Crystal record: In4Sn5 (C2/m)

The starting structure is a calculated one from the Alexandria database (agm005536799).

Method
Structure relaxed by r2SCAN in our DFT code. Relaxed separately: PBEsol (our DFT code) and the machine-learned potential PET-MAD-S 1.6.

Computing times, on virtual CPUs of a shared AMD EPYC server
Method | k-points | One run
r2SCAN (our DFT code) | 7×7×3 | 86 s on 1 CPU
r2SCAN (VASP) | 7×7×3 | not given
PBEsol (our DFT code) | 7×7×3 | 50 s on 1 CPU
r2SCAN+SOC (our DFT code) | 7×7×3 | 60 s on 4 CPUs
HSE06 (our DFT code) | 7×7×3 | 59 s on 6 CPUs
HSEsol (our DFT code) | 7×7×3 | 59 s on 6 CPUs
PET-MAD-S 1.6 | n/a | under 1 s on 1 CPU
One run is the wall time to compute the 9-atom cell from scratch, at fixed geometry with those k-points, plus any analysis of its bands, orbitals and charges, which differs between methods.

The density of states is a broadened average over interpolated bands, and can be 20% or more from the value at the Fermi level itself.

Structure
The crystal is monoclinic (C2/m). Its primitive cell in POSCAR format:
In4Sn5
1.0
4.9381 -2.4027 0.3758
4.9381 2.4027 0.3758
-2.0927 0 10.0705
In Sn
4 5
Direct
0.9982 0.9982 0.6671
0.0018 0.0018 0.3329
0.3347 0.3347 0.7808
0.6653 0.6653 0.2192
0 0 0
0.3327 0.3327 0.4416
0.6673 0.6673 0.5584
0.3351 0.3351 0.1206
0.6649 0.6649 0.8794

Properties
Formation energy (eV/atom): r2SCAN gives 0.120, PBEsol gives −0.010, PET-MAD-S 1.6 gives 0.122
Volume per atom (Å³): r2SCAN gives 26.97, PBEsol gives 26.10, PET-MAD-S 1.6 gives 26.73
Bulk modulus (GPa): PET-MAD-S 1.6 gives 45
Density of states at E_F (states/eV per atom): r2SCAN gives 0.44, PBEsol gives 0.48
Highest phonon at Γ (cm⁻¹): PBEsol gives 112, PET-MAD-S 1.6 gives 112

It has no band gap in r2SCAN, and the states at the Fermi level are mainly Sn p and In p. It has none in HSE06 or HSEsol either.

Stability
At 0 K, PET-MAD-S 1.6 finds it unstable, with imaginary vibration in a supercell of 36 atoms (down to 30i cm⁻¹). In r2SCAN it is unstable against its elements.